Tetragonal CsScBr2Cl from first principles

CsScBr2Cl was modelled from CsScBr3 (P4mm; itself made from CsInBr3 by substitution) by replacing 33.3% of the Br by Cl in an ordered pattern.

VASP relaxed the cell in PBEsol, with PBE PAW potentials (Cl, Sc_sv, Br, Cs_sv), a 450 eV cutoff, Gaussian smearing of 0.1 eV. A copy was also relaxed with the machine-learned potential PET-MAD-S 1.6, SCAN (GPAW) and PBE (GPAW).

Computing times, on virtual CPUs of a shared server
Method | k-points | One run
PBEsol (VASP) | 7×7×7 | not given
PBE (GPAW) | 7×7×7 | 1.7 min on 2 CPUs
SCAN (GPAW) | 7×7×7 | 2 min on 6 CPUs
PET-MAD-S 1.6 | n/a | under 1 s on 1 CPU
One run is the wall time to compute the 5-atom cell from scratch, at fixed geometry with those k-points, plus any analysis of its bands, orbitals and charges, which differs between methods.

The density of states is a broadened average over interpolated bands, and can be 20% or more from the value at the Fermi level itself. The formation energy's elemental references include the Br2 molecule.

data_CsScBr2Cl
_symmetry_space_group_name_H-M 'P4/mmm'
_symmetry_Int_Tables_number 123
_cell_length_a 5.369
_cell_length_b 5.369
_cell_length_c 5.061
_cell_angle_alpha 90
_cell_angle_beta 90
_cell_angle_gamma 90
loop_
_atom_site_label
_atom_site_fract_x
_atom_site_fract_y
_atom_site_fract_z
Sc1 0 0 0
Cl1 0 0 0.5
Br1 0 0.5 0
Cs1 0.5 0.5 0.5

At 0 K, PBEsol finds no imaginary vibration at the zone centre.

Formation energy (eV/atom): PBEsol gives −1.847, PET-MAD-S 1.6 gives −2.048, SCAN gives −2.058, PBE gives −1.787
Volume per atom (Å³): PBEsol gives 29.17, PET-MAD-S 1.6 gives 30.38, SCAN gives 30.32, PBE gives 31.20
Bulk modulus (GPa): PBEsol gives 34, PET-MAD-S 1.6 gives 32
Density of states within 0.4 eV of E_F (states/eV per atom): PBEsol gives 0.52, SCAN gives 0.57, PBE gives 0.61
Shear modulus (GPa): PBEsol gives 19, PET-MAD-S 1.6 gives 18

It has no band gap in PBEsol, and the states at the Fermi level are mainly Sc d.